Tetragonal MnCuO2 from first principles

This crystal was derived from CuO (C2/c) by replacing 50% of the Cu by Mn in an ordered pattern.

r2SCAN: meta-GGA DFT (our DFT code), gave the structure
PBEsol: plane-wave DFT (our DFT code), relaxed for itself

Computing times, on virtual CPUs of a shared Intel Xeon server
Method | k-points | One run
r2SCAN (our DFT code) | 9×9×9 | 3.3 min on 1 CPU
r2SCAN (VASP) | 9×9×9 | not given
PBEsol (our DFT code) | 9×9×9 | 2.3 min on 1 CPU
rMS-RPBEl (VASP) | 9×9×9 | not given
r2SCAN (our DFT code, second run) | 9×9×9 | 4.1 min on 2 CPUs
HSE06 (our DFT code) | 7×7×7 | 91 s on 8 CPUs
RPA@r2SCAN (VASP) | n/a | not given
One run is the wall time to compute the 8-atom cell from scratch, at fixed geometry with those k-points, plus any analysis of its bands, orbitals and charges, which differs between methods. The RPA's time for a cell covers about twenty starts of its program, on the primitive cell and several k-meshes, which count as one run.

A machine-learned potential finds that this structure, once disturbed, distorts and gains at least 40 meV per atom. r2SCAN tends to overstate a metal's moments. r2SCAN often misses the gap of magnetic compounds like this one. The formation energy's elemental references include antiferromagnetic fcc Mn. The density of states is a broadened average over interpolated bands, and can be 20% or more from the value at the Fermi level itself. Bulk MnCuO2 was computed with parallel spins. At its relaxed geometry under PBEsol, the lower of two antiparallel starts ends within 15 meV per magnetic atom, so the true order is left open.

Property | Method and value
Formation energy (eV/atom) | r2SCAN gives −1.285, PBEsol gives −1.024
Spin moment per atom (μB) | r2SCAN gives 1.00, PBEsol gives 0.85
Volume per atom (Å³) | r2SCAN gives 11.26, PBEsol gives 10.94
Density of states within 0.4 eV of E_F (states/eV per atom) | r2SCAN gives 0.47, PBEsol gives 0.49

It has no band gap in r2SCAN, and the states at the Fermi level are mainly Cu d and Mn d. In VASP, r2SCAN gives a density of states within 0.4 eV of E_F of 0.51 states/eV per atom. LDA+U in the program GPAW disagrees on the density of states within 0.4 eV of E_F, giving 0.26 states/eV per atom. The machine-learned potential SevenNet-l3i5 disagrees on the volume per atom, giving 12.18 Å³. PBEsol+DMFT in the program w2dynamics has no result, as it moved more charge than its fixed density allows.

A sample of this composition has been made, with a cell that fits P-1 (Lawler et al., 2021).

At 0 K, the hybrid HSE06 in our DFT code finds it unstable, with imaginary vibration at the zone centre (down to 133i cm⁻¹). The RPA's numerical error is about 5 meV per atom in a crystal with a clear gap and 15 in one without (40 in a magnetic metal), or at times three times that, so it doesn't resolve smaller differences. Its formation energies count from magnetic elements whose own energies can be 0.1 to 0.2 eV per atom off. In RPA@r2SCAN (VASP), at the r2SCAN geometry, this crystal's formation energy from the elements is −1.249 eV/atom.

The crystal is tetragonal (I4122). Its primitive cell in extended XYZ format, in Å:
8
Lattice="0 4.1603 0 -4.1477 0 -0.3237 1.6687 -2.0801 5.3525" pbc="T T T"
O -2.175 1.958 1.136
O -0.101 0.123 1.298
O -2.255 2.08 3.741
O -0.426 0 3.883
Mn -3.111 1.04 -0.243
Mn -1.239 1.04 2.514
Cu -1.037 3.12 -0.081
Cu 0.834 -1.04 2.676